Relaxed structures: CaAg3Ga2

In CaAg3Ga2, every Ga atom was replaced by Si or Zn. Each began in the structure of CaAg3Ga2, and the atoms and the lattice relaxed within its symmetry.

CaAg3Si2 (P6/mmm), held on the lattice of CaAg3Ga2, relaxed in PBEsol:
{"group": "P6/mmm", "cell": {"a": 5.614, "c": 4.252}, "sites": [["Ag", "3g", 0, 0.5, 0.5], ["Ca", "1a", 0, 0, 0], ["Si", "2c", "1/3", "2/3", 0]]}
